Relaxed structures: NbCoSi

In NbCoSi, a fraction x of the Nb atoms was replaced by Mo. Every composition used one cell of 12 atoms with 4 of these sites, and the atoms and the lattice relaxed.

NbCoSi (Pnma), relaxed in r2SCAN+rVV10:
{"group": "Pnma", "cell": {"a": 6.201, "b": 3.631, "c": 6.985}, "sites": [["Co", "4c", 0.1402, 0.25, 0.4366], ["Nb", "4c", 0.0193, 0.25, 0.8195], ["Si", "4c", 0.224, 0.75, 0.6166]]}

NbCoSi (Pnma), relaxed in HSE06:
{"group": "Pnma", "cell": {"a": 6.191, "b": 3.624, "c": 6.952}, "sites": [["Co", "4c", 0.1383, 0.25, 0.4367], ["Nb", "4c", 0.0181, 0.25, 0.8192], ["Si", "4c", 0.2237, 0.75, 0.6155]]}

Nb3MoCo4Si4 (Pm), relaxed in PBEsol:
{"group": "Pm", "cell": {"a": 6.137, "b": 3.607, "c": 6.958, "beta": 90.36}, "sites": [["Co", "1a", 0.1447, 0, 0.4381], ["Co", "1a", 0.6412, 0, 0.0622], ["Co", "1b", 0.3549, 0.5, 0.9384], ["Co", "1b", 0.8609, 0.5, 0.5622], ["Mo", "1a", 0.5237, 0, 0.6756], ["Nb", "1a", 0.0205, 0, 0.8197], ["Nb", "1b", 0.4792, 0.5, 0.323], ["Nb", "1b", 0.9761, 0.5, 0.1777], ["Si", "1a", 0.2754, 0, 0.1187], ["Si", "1a", 0.7756, 0, 0.3858], ["Si", "1b", 0.2304, 0.5, 0.622], ["Si", "1b", 0.7176, 0.5, 0.8764]]}

Nb3MoCo4Si4 (Pm), relaxed in HSE06:
{"group": "Pm", "cell": {"a": 6.146, "b": 3.597, "c": 6.94, "beta": 90.37}, "sites": [["Co", "1a", 0.1425, 0, 0.4388], ["Co", "1a", 0.6369, 0, 0.0619], ["Co", "1b", 0.3579, 0.5, 0.9389], ["Co", "1b", 0.8628, 0.5, 0.562], ["Mo", "1a", 0.524, 0, 0.675], ["Nb", "1a", 0.0189, 0, 0.8202], ["Nb", "1b", 0.4811, 0.5, 0.3226], ["Nb", "1b", 0.9771, 0.5, 0.177], ["Si", "1a", 0.2754, 0, 0.1175], ["Si", "1a", 0.7772, 0, 0.386], ["Si", "1b", 0.2298, 0.5, 0.6216], ["Si", "1b", 0.7164, 0.5, 0.8785]]}

NbMoCo2Si2 (Pmn21), relaxed in r2SCAN:
{"group": "Pmn2_1", "cell": {"a": 3.585, "b": 6.138, "c": 6.959}, "sites": [["Co", "2a", 0, 0.3881, 0.0621], ["Co", "2a", 0, 0.898, 0.4397], ["Mo", "2a", 0, 0.2773, 0.6718], ["Nb", "2a", 0, 0.7699, 0.8236], ["Si", "2a", 0, 0.02, 0.123], ["Si", "2a", 0, 0.534, 0.3797]]}

NbMoCo2Si2 (Pmn21), relaxed in PBEsol:
{"group": "Pmn2_1", "cell": {"a": 3.582, "b": 6.105, "c": 6.934}, "sites": [["Co", "2a", 0, 0.3895, 0.0619], ["Co", "2a", 0, 0.8987, 0.4397], ["Mo", "2a", 0, 0.277, 0.6726], ["Nb", "2a", 0, 0.7704, 0.8233], ["Si", "2a", 0, 0.0198, 0.1231], ["Si", "2a", 0, 0.5329, 0.3793]]}

NbMoCo2Si2 (Pmn21), relaxed in r2SCAN+rVV10:
{"group": "Pmn2_1", "cell": {"a": 3.579, "b": 6.124, "c": 6.945}, "sites": [["Co", "2a", 0, 0.3883, 0.0622], ["Co", "2a", 0, 0.8979, 0.4397], ["Mo", "2a", 0, 0.2772, 0.672], ["Nb", "2a", 0, 0.7699, 0.8235], ["Si", "2a", 0, 0.02, 0.123], ["Si", "2a", 0, 0.5338, 0.3796]]}

NbMoCo2Si2 (Pmn21), relaxed in HSE06:
{"group": "Pmn2_1", "cell": {"a": 3.562, "b": 6.121, "c": 6.92}, "sites": [["Co", "2a", 0, 0.3867, 0.0616], ["Co", "2a", 0, 0.8965, 0.4409], ["Mo", "2a", 0, 0.2782, 0.6704], ["Nb", "2a", 0, 0.7689, 0.8246], ["Si", "2a", 0, 0.0203, 0.1231], ["Si", "2a", 0, 0.5354, 0.3795]]}

NbMo3Co4Si4 (Pm), relaxed in PBEsol:
{"group": "Pm", "cell": {"a": 6.047, "b": 3.586, "c": 6.889, "beta": 90.38}, "sites": [["Co", "1a", 0.3545, 0, 0.0595], ["Co", "1a", 0.8565, 0, 0.4393], ["Co", "1b", 0.1483, 0.5, 0.5594], ["Co", "1b", 0.6422, 0.5, 0.9396], ["Mo", "1a", 0.9736, 0, 0.8282], ["Mo", "1b", 0.0234, 0.5, 0.1738], ["Mo", "1b", 0.5265, 0.5, 0.327], ["Nb", "1a", 0.4764, 0, 0.6752], ["Si", "1a", 0.2236, 0, 0.3717], ["Si", "1a", 0.725, 0, 0.123], ["Si", "1b", 0.2681, 0.5, 0.8818], ["Si", "1b", 0.782, 0.5, 0.6215]]}

NbMo3Co4Si4 (Pm), relaxed in HSE06:
{"group": "Pm", "cell": {"a": 6.072, "b": 3.55, "c": 6.891, "beta": 90.38}, "sites": [["Co", "1a", 0.3567, 0, 0.0576], ["Co", "1a", 0.8578, 0, 0.44], ["Co", "1b", 0.1467, 0.5, 0.5595], ["Co", "1b", 0.6395, 0.5, 0.9399], ["Mo", "1a", 0.9722, 0, 0.831], ["Mo", "1b", 0.0243, 0.5, 0.1699], ["Mo", "1b", 0.5279, 0.5, 0.3315], ["Nb", "1a", 0.477, 0, 0.6721], ["Si", "1a", 0.2209, 0, 0.3715], ["Si", "1a", 0.7227, 0, 0.1239], ["Si", "1b", 0.2691, 0.5, 0.8815], ["Si", "1b", 0.7853, 0.5, 0.6217]]}

MoCoSi (Pnma), relaxed in r2SCAN+rVV10:
{"group": "Pnma", "cell": {"a": 6.006, "b": 3.579, "c": 6.867}, "sites": [["Co", "4c", 0.1442, 0.25, 0.4405], ["Mo", "4c", 0.0261, 0.25, 0.8278], ["Si", "4c", 0.2259, 0.75, 0.6231]]}

MoCoSi (Pnma), relaxed in HSE06:
{"group": "Pnma", "cell": {"a": 6.004, "b": 3.552, "c": 6.857}, "sites": [["Co", "4c", 0.1434, 0.25, 0.4417], ["Mo", "4c", 0.027, 0.25, 0.8313], ["Si", "4c", 0.2242, 0.75, 0.6237]]}
